Mn2InO4 (Fd-3m)

The starting structure is that of Fe2AlO4 (Fd-3m), with Fe replaced by Mn, and Al replaced by In.

VASP relaxed the atoms and the lattice in PBE+U, with PBE PAW potentials (O, Mn_pv, In_d), a 520 eV cutoff, Gaussian smearing of 0.05 eV, U = 3.9 eV on Mn d and 5×5×5 k-points along the computed cell's own vectors. r2SCAN was run once at that geometry, with no U, from the same starting spins. The spins are collinear and spin–orbit coupling is left out, so no moment has an orbital part. An atom's moment is the part within a sphere round it, so the atoms' moments needn't add up to the cell's. In a test, such moments on V to Ni lay typically 0.2 to 0.4 μB from measured ordered moments. In a test, a search of spin orders like the one below ended with antiparallel spins for three in four known antiferromagnets, and with parallel ones for seven in eight ferromagnets.

Computing times, on virtual CPUs of a shared Intel Xeon server
Method | k-points | Work | Runs | Total CPU time
PBE+U (VASP) | 5×5×5 | 1 cell of 14 atoms, relaxed | 6 | 2.1 h
r2SCAN (VASP) | 5×5×5 | 1 cell of 14 atoms, fixed geometry | 1 | 8.5 min
A total includes any relaxation, mostly from another method's geometry, and further runs for band edges, spin states, other properties or references, whose cells and meshes can differ.

A machine-learned potential finds that the relaxed structure, once disturbed, distorts and gains about 23 meV per atom or more. In a metal, r2SCAN tends to overstate moments. The PBE+U formation energy is against the pure elements, each relaxed by the same method but with no U on Mn. It includes the fitted corrections of Wang et al. (2021) that the Materials Project uses: −0.687 eV for each O and −1.668 eV for each Mn. In a test on known compounds, such values lay typically 0.05 eV per atom from measured enthalpies, and over 0.18 in one case of ten. It doesn't show whether the crystal is stable against other compounds.

Net spin moment of the 14-atom cell: PBE+U gives 18.00 μB, r2SCAN gives 18.00 μB
Formation energy: PBE+U gives −1.955 eV/atom
Volume: PBE+U gives 12.66 Å³ per atom

In PBE+U the state given has parallel spins, and no gap or one of under 0.1 eV. Its spins started with sizes of 5 μB on Mn. The crystal was first relaxed from a start with parallel spins, and two other patterns of signs were then tried at that geometry. The first state is the one given. The nearest other had antiparallel spins that cancel, and lay 34 meV per atom of Mn above it. An order that wasn't tried may lie lower. The relaxation kept the symmetry of the atoms and their starting spins. Any distortions of under 0.02 Å were then averaged out.

The crystal is cubic, Fd-3m (No. 227, origin choice 1), with a = 8.918 Å. These and the sites are of the conventional cell, and the computed one has 14 atoms.

Element | Site | Position | Spin moment in PBE+U (μB) | Spin moment in r2SCAN (μB)
O | 32e | 0.1135, 0.1135, 0.3865 | −0.04 | 0.03
Mn | 16d | 0.1250, 0.1250, 0.6250 | 4.36 | 4.21
In | 8a | 0, 0, 0 | 0.08 | 0.09